Relaxed structures: Ba2ZnO3

One point defect at a time was put into Ba2ZnO3: O vacancy (site 3 of 4); Zn interstitial. The perfect cell has 24 atoms. Its lattice was held, and the atoms relaxed.

Ba2ZnO3 (C2/c), relaxed in PBEsol (VASP):
{"group": "C2/c", "cell": {"a": 5.826, "b": 11.381, "c": 12.56, "beta": 93.43}, "sites": [["Ba", "8f", 0.2329, 0.205, 0.8472], ["Ba", "8f", 0.2407, 0.1037, 0.4249], ["O", "4e", 0, 0.0051, 0.75], ["O", "4e", 0, 0.4046, 0.75], ["O", "8f", 0.1824, 0.3289, 0.3671], ["O", "8f", 0.2282, 0.0986, 0.0348], ["Zn", "8f", 0.2283, 0.4979, 0.3365]]}

A neutral O vacancy (site 3 of 4) in Ba2ZnO3 (C2/c), 24-atom cell, relaxed in PBEsol (VASP):
23
Lattice="-5.826 0 -0.0023 -2.913 5.6907 -0.0011 0.7563 0 -12.5375" pbc="T T T"
O -4.672 1.95 -12.082
Ba -2.06 2.329 -11.849
Zn -4.926 0.015 -11.696
O -0.75 0.058 -10.63
O -6.576 4.59 -10.632
Zn -2.399 0.015 -9.566
Ba -5.265 2.329 -9.413
O -2.653 1.95 -9.18
Ba -2.376 4.529 -8.378
O -5.157 4.563 -7.948
O -5.313 1.102 -6.935
Ba -2.271 1.174 -6.577
O -2.181 3.681 -5.836
Ba -5.323 3.414 -5.609
Zn -7.992 5.669 -5.243
O -1.128 0.01 -4.361
Zn -5.915 5.669 -3.484
Ba -2.758 3.414 -3.116
O -5.901 3.681 -2.889
Ba -5.811 1.174 -2.147
O -2.769 1.102 -1.79
O -2.925 4.563 -0.776
Ba -5.705 4.529 -0.347

A neutral Zn interstitial in Ba2ZnO3 (C2/c), 24-atom cell, relaxed in PBEsol (VASP):
25
Lattice="-5.826 0 -0.0023 -2.913 5.6907 -0.0011 0.7563 0 -12.5375" pbc="T T T"
O -4.686 1.92 -12.366
Ba -2.078 2.215 -11.984
Zn -4.912 0.087 -11.827
O -0.75 0.519 -10.63
Zn -3.663 4.282 -10.631
O -6.576 4.82 -10.632
Zn -2.414 0.087 -9.436
Ba -5.247 2.215 -9.278
O -2.639 1.92 -8.896
Ba -2.144 4.409 -8.209
O -5.235 4.531 -7.872
O -5.461 1.022 -6.972
Ba -2.34 1.095 -6.461
O -2.048 3.661 -5.733
Ba -5.275 3.267 -5.568
Zn -8.195 5.585 -5.381
O -4.041 1.049 -4.362
O -4.041 5.475 -4.362
Zn -5.712 5.585 -3.346
Ba -2.807 3.267 -3.156
O -6.034 3.661 -2.992
Ba -5.742 1.095 -2.263
O -2.621 1.022 -1.753
O -2.846 4.531 -0.853
Ba -5.938 4.409 -0.515
